Relaxed structures: Ba2BiTaO6

In Ba2BiTaO6, one Bi atom in 4 was replaced by Cr, Ni or Pd. All runs used one cell of 40 atoms, in which the atoms and the lattice relaxed.

Cr substituting for Bi in Ba2BiTaO6 (R-3), 1 in 4, spin-polarized, relaxed in r2SCAN:
{"group": "R-3", "cell": {"a": 11.991, "c": 14.567}, "sites": [["Ba", "6c", 0, 0, 0.2489], ["Ba", "18f", 0.0124, 0.5064, 0.7485], ["Bi", "9e", 0, 0.5, 0], ["Cr", "3a", 0, 0, 0], ["O", "18f", 0.0034, 0.7297, 0.7681], ["O", "18f", 0.0256, 0.2412, 0.7454], ["O", "18f", 0.0391, 0.1511, 0.4209], ["O", "18f", 0.0802, 0.9116, 0.916], ["Ta", "3b", 0, 0, 0.5], ["Ta", "9d", 0, 0.5, 0.5]]}

Cr substituting for Bi in Ba2BiTaO6 (R-3), 1 in 4, spin-polarized, relaxed in PBEsol:
{"group": "R-3", "cell": {"a": 11.924, "c": 14.458}, "sites": [["Ba", "6c", 0, 0, 0.2501], ["Ba", "18f", 0.0143, 0.5077, 0.7483], ["Bi", "9e", 0, 0.5, 0], ["Cr", "3a", 0, 0, 0], ["O", "18f", 0.001, 0.7249, 0.7705], ["O", "18f", 0.028, 0.2388, 0.7429], ["O", "18f", 0.0343, 0.1503, 0.4202], ["O", "18f", 0.08, 0.9119, 0.9164], ["Ta", "3b", 0, 0, 0.5], ["Ta", "9d", 0, 0.5, 0.5]]}

Cr substituting for Bi in Ba2BiTaO6 (R-3), 1 in 4, spin-polarized, relaxed in HSE06:
{"group": "R-3", "cell": {"a": 11.963, "c": 14.551}, "sites": [["Ba", "6c", 0, 0, 0.2491], ["Ba", "18f", 0.0125, 0.5066, 0.7484], ["Bi", "9e", 0, 0.5, 0], ["Cr", "3a", 0, 0, 0], ["O", "18f", 0.0032, 0.7297, 0.7683], ["O", "18f", 0.0255, 0.241, 0.7456], ["O", "18f", 0.039, 0.1511, 0.4209], ["O", "18f", 0.0803, 0.9115, 0.9161], ["Ta", "3b", 0, 0, 0.5], ["Ta", "9d", 0, 0.5, 0.5]]}

Ni substituting for Bi in Ba2BiTaO6 (R-3), 1 in 4, spin-polarized, relaxed in r2SCAN:
{"group": "R-3", "cell": {"a": 11.976, "c": 14.589}, "sites": [["Ba", "6c", 0, 0, 0.244], ["Ba", "18f", 0.0159, 0.5078, 0.7471], ["Bi", "9e", 0, 0.5, 0], ["Ni", "3a", 0, 0, 0], ["O", "18f", 0.0031, 0.7328, 0.7651], ["O", "18f", 0.0211, 0.2419, 0.7468], ["O", "18f", 0.044, 0.1528, 0.4211], ["O", "18f", 0.0832, 0.9087, 0.9131], ["Ta", "3b", 0, 0, 0.5], ["Ta", "9d", 0, 0.5, 0.5]]}

Ni substituting for Bi in Ba2BiTaO6 (R-3), 1 in 4, spin-polarized, relaxed in PBEsol:
{"group": "R-3", "cell": {"a": 11.909, "c": 14.48}, "sites": [["Ba", "6c", 0, 0, 0.245], ["Ba", "18f", 0.0179, 0.5091, 0.7469], ["Bi", "9e", 0, 0.5, 0], ["Ni", "3a", 0, 0, 0], ["O", "18f", 0.0008, 0.7277, 0.7675], ["O", "18f", 0.0235, 0.2391, 0.7444], ["O", "18f", 0.0379, 0.1518, 0.4203], ["O", "18f", 0.0826, 0.9087, 0.9137], ["Ta", "3b", 0, 0, 0.5], ["Ta", "9d", 0, 0.5, 0.5]]}

Pd substituting for Bi in Ba2BiTaO6 (R-3), 1 in 4, spin-polarized, relaxed in r2SCAN:
{"group": "R-3", "cell": {"a": 12.03, "c": 14.635}, "sites": [["Ba", "6c", 0, 0, 0.2464], ["Ba", "18f", 0.0133, 0.5067, 0.7478], ["Bi", "9e", 0, 0.5, 0], ["O", "18f", 0.0036, 0.7314, 0.765], ["O", "18f", 0.0212, 0.2401, 0.7471], ["O", "18f", 0.0429, 0.152, 0.4212], ["O", "18f", 0.0823, 0.9049, 0.9123], ["Pd", "3a", 0, 0, 0], ["Ta", "3b", 0, 0, 0.5], ["Ta", "9d", 0, 0.5, 0.5]]}

Pd substituting for Bi in Ba2BiTaO6 (R-3), 1 in 4, spin-polarized, relaxed in PBEsol (doubtful):
{"group": "R-3", "cell": {"a": 11.959, "c": 14.524}, "sites": [["Ba", "6c", 0, 0, 0.2482], ["Ba", "18f", 0.0151, 0.5081, 0.7478], ["Bi", "9e", 0, 0.5, 0], ["O", "18f", 0.0008, 0.7261, 0.7684], ["O", "18f", 0.0246, 0.2378, 0.7441], ["O", "18f", 0.0367, 0.151, 0.4205], ["O", "18f", 0.0827, 0.9064, 0.9131], ["Pd", "3a", 0, 0, 0], ["Ta", "3b", 0, 0, 0.5], ["Ta", "9d", 0, 0.5, 0.5]]}
